Relaxed structures: NbMo5PtAg

One point defect at a time was put into NbMo5PtAg: Mo-on-Nb antisite; Mo vacancy (site 3 of 3); Mo-on-Ag antisite. The perfect cell has 32 atoms. Its lattice was held, and the atoms relaxed.

NbMo5PtAg (Pmm2), relaxed in PBEsol:
{"group": "Pmm2", "cell": {"a": 4.994, "b": 4.999, "c": 5.002}, "sites": [["Ag", "1a", 0, 0, 0.0023], ["Mo", "1b", 0, 0.5, 0.7488], ["Mo", "2e", 0.2525, 0, 0.5055], ["Mo", "2h", 0.5, 0.2525, 0.9934], ["Nb", "1b", 0, 0.5, 0.2525], ["Pt", "1d", 0.5, 0.5, 0.4985]]}

A neutral Mo-on-Nb antisite in NbMo5PtAg (Pmm2), 32-atom cell, relaxed in r2SCAN:
{"group": "Imm2", "cell": {"a": 10.043, "b": 10.07, "c": 10.079}, "sites": [["Ag", "4d", 0, 0.2505, 0.0005], ["Ag", "4d", 0, 0.2511, 0.5019], ["Mo", "2a", 0, 0, 0.3776], ["Mo", "2a", 0, 0, 0.6257], ["Mo", "2a", 0, 0, 0.8704], ["Mo", "2b", 0, 0.5, 0.3744], ["Mo", "2b", 0, 0.5, 0.8744], ["Mo", "8e", 0.1264, 0.2482, 0.2529], ["Mo", "8e", 0.1272, 0.2466, 0.7517], ["Mo", "8e", 0.2476, 0.1231, 0.4977], ["Mo", "8e", 0.2492, 0.1225, 0.9966], ["Nb", "2a", 0, 0, 0.127], ["Nb", "2b", 0, 0.5, 0.1261], ["Nb", "2b", 0, 0.5, 0.6277], ["Pt", "4c", 0.2482, 0.5, 0.7495], ["Pt", "4c", 0.2483, 0.5, 0.2487]]}

A neutral Mo-on-Nb antisite in NbMo5PtAg (Pmm2), 32-atom cell, relaxed in PBEsol:
{"group": "Imm2", "cell": {"a": 9.989, "b": 9.999, "c": 10.004}, "sites": [["Ag", "4d", 0, 0.2505, 0.0003], ["Ag", "4d", 0, 0.2508, 0.5015], ["Mo", "2a", 0, 0, 0.3773], ["Mo", "2a", 0, 0, 0.6253], ["Mo", "2a", 0, 0, 0.8714], ["Mo", "2b", 0, 0.5, 0.3745], ["Mo", "2b", 0, 0.5, 0.8745], ["Mo", "8e", 0.1259, 0.2487, 0.2525], ["Mo", "8e", 0.1264, 0.2472, 0.7516], ["Mo", "8e", 0.248, 0.124, 0.498], ["Mo", "8e", 0.2495, 0.1235, 0.997], ["Nb", "2a", 0, 0, 0.1264], ["Nb", "2b", 0, 0.5, 0.126], ["Nb", "2b", 0, 0.5, 0.6271], ["Pt", "4c", 0.2488, 0.5, 0.7497], ["Pt", "4c", 0.2492, 0.5, 0.2491]]}

A neutral Mo vacancy (site 3 of 3) in NbMo5PtAg (Pmm2), 32-atom cell, relaxed in r2SCAN:
{"group": "Imm2", "cell": {"a": 10.043, "b": 10.07, "c": 10.079}, "sites": [["Ag", "4d", 0, 0.2434, 0.993], ["Ag", "4d", 0, 0.2478, 0.5022], ["Mo", "2a", 0, 0, 0.3749], ["Mo", "2b", 0, 0.5, 0.3775], ["Mo", "2b", 0, 0.5, 0.8759], ["Mo", "8e", 0.1245, 0.2486, 0.25], ["Mo", "8e", 0.1293, 0.2514, 0.7502], ["Mo", "8e", 0.2471, 0.3769, 0.495], ["Mo", "8e", 0.2492, 0.3787, 0.9988], ["Nb", "2a", 0, 0, 0.1207], ["Nb", "2a", 0, 0, 0.6407], ["Nb", "2b", 0, 0.5, 0.1276], ["Nb", "2b", 0, 0.5, 0.6273], ["Pt", "4c", 0.2448, 0, 0.7592], ["Pt", "4c", 0.2494, 0.5, 0.7478]]}

A neutral Mo vacancy (site 3 of 3) in NbMo5PtAg (Pmm2), 32-atom cell, relaxed in PBEsol:
{"group": "Imm2", "cell": {"a": 9.989, "b": 9.999, "c": 10.004}, "sites": [["Ag", "4d", 0, 0.2436, 0.9932], ["Ag", "4d", 0, 0.2478, 0.502], ["Mo", "2a", 0, 0, 0.3752], ["Mo", "2b", 0, 0.5, 0.3767], ["Mo", "2b", 0, 0.5, 0.8758], ["Mo", "8e", 0.1243, 0.2485, 0.2501], ["Mo", "8e", 0.1284, 0.2512, 0.7504], ["Mo", "8e", 0.2473, 0.376, 0.4956], ["Mo", "8e", 0.2493, 0.3775, 0.9989], ["Nb", "2a", 0, 0, 0.1197], ["Nb", "2a", 0, 0, 0.6409], ["Nb", "2b", 0, 0.5, 0.1273], ["Nb", "2b", 0, 0.5, 0.6267], ["Pt", "4c", 0.2457, 0, 0.7584], ["Pt", "4c", 0.2496, 0.5, 0.7479]]}

A neutral Mo-on-Ag antisite in NbMo5PtAg (Pmm2), 32-atom cell, relaxed in r2SCAN:
{"group": "Imm2", "cell": {"a": 10.043, "b": 10.07, "c": 10.079}, "sites": [["Ag", "2a", 0, 0, 0.4992], ["Ag", "2b", 0, 0.5, 0.0021], ["Ag", "2b", 0, 0.5, 0.5027], ["Mo", "2a", 0, 0, 0.0008], ["Mo", "4c", 0.1237, 0, 0.2487], ["Mo", "4c", 0.1242, 0, 0.7512], ["Mo", "4c", 0.1263, 0.5, 0.7532], ["Mo", "4c", 0.1267, 0.5, 0.2563], ["Mo", "4d", 0, 0.2485, 0.8775], ["Mo", "4d", 0, 0.2491, 0.3748], ["Mo", "8e", 0.2483, 0.124, 0.9977], ["Mo", "8e", 0.2493, 0.3736, 0.9951], ["Nb", "4d", 0, 0.2486, 0.6267], ["Nb", "4d", 0, 0.2521, 0.1257], ["Pt", "8e", 0.25, 0.2505, 0.2489]]}

A neutral Mo-on-Ag antisite in NbMo5PtAg (Pmm2), 32-atom cell, relaxed in PBEsol:
{"group": "Imm2", "cell": {"a": 9.989, "b": 9.999, "c": 10.004}, "sites": [["Ag", "2a", 0, 0, 0.4995], ["Ag", "2b", 0, 0.5, 0.0007], ["Ag", "2b", 0, 0.5, 0.5013], ["Mo", "2a", 0, 0, 0.0013], ["Mo", "4c", 0.1238, 0, 0.2492], ["Mo", "4c", 0.124, 0, 0.7515], ["Mo", "4c", 0.1262, 0.5, 0.752], ["Mo", "4c", 0.1264, 0.5, 0.2548], ["Mo", "4d", 0, 0.2481, 0.8773], ["Mo", "4d", 0, 0.2487, 0.3747], ["Mo", "8e", 0.2486, 0.124, 0.9981], ["Mo", "8e", 0.2493, 0.374, 0.996], ["Nb", "4d", 0, 0.2491, 0.6265], ["Nb", "4d", 0, 0.2522, 0.1255], ["Pt", "8e", 0.25, 0.2503, 0.2495]]}
